Crystal record: MgHg4S4Se (R3m)

MgHg4S4Se was built from MgZn4S4Se (R3m; itself made from ZnS by substitution) by replacing Zn by Hg.

Method
VASP relaxed the cell in PBEsol, with PBE PAW potentials (Mg, S, Se, Hg), a 500 eV cutoff, Gaussian smearing of 0.1 eV. A copy was also relaxed with the machine-learned potential PET-OMat-S.

Computing times, on virtual CPUs of a shared server
Method | k-points | One run
PBEsol (VASP) | 7×7×7 | 2.8 min on 2 CPUs
PET-OMat-S | n/a | under 1 s on 1 CPU
One run is the wall time to compute the 10-atom cell from scratch, at fixed geometry with those k-points, plus any analysis of its bands, orbitals and charges, which differs between methods.

The formation energy's elemental references include the S8 molecule.

Structure
data_MgHg4S4Se
_symmetry_space_group_name_H-M 'R3m'
_symmetry_Int_Tables_number 160
_cell_length_a 4.17
_cell_length_b 4.17
_cell_length_c 50.953
_cell_angle_alpha 90
_cell_angle_beta 90
_cell_angle_gamma 120
loop_
_atom_site_label
_atom_site_fract_x
_atom_site_fract_y
_atom_site_fract_z
Mg1 0 0 0.4649
S1 0 0 0.3184
S2 0 0 0.5131
S3 0 0 0.7854
S4 0 0 0.0517
Hg1 0 0 0.2687
Hg2 0 0 0.8628
Hg3 0 0 0.7352
Hg4 0 0 0.0016
Se1 0 0 0.9149

Mg has 4 S at 2.46 to 2.49 Å.

Stability
At 0 K, PET-OMat-S finds no imaginary vibration in a supercell of 40 atoms.

Properties
Property | PBEsol | PET-OMat-S
Formation energy (eV/atom) | −0.414 | −0.384
Volume per atom (Å³) | 25.58 | 26.91
Bulk modulus (GPa) | n/a | 48

It has no band gap in PBEsol. Local-orbital PW91 in the program SIESTA disagrees on the formation energy, giving −0.556 eV/atom.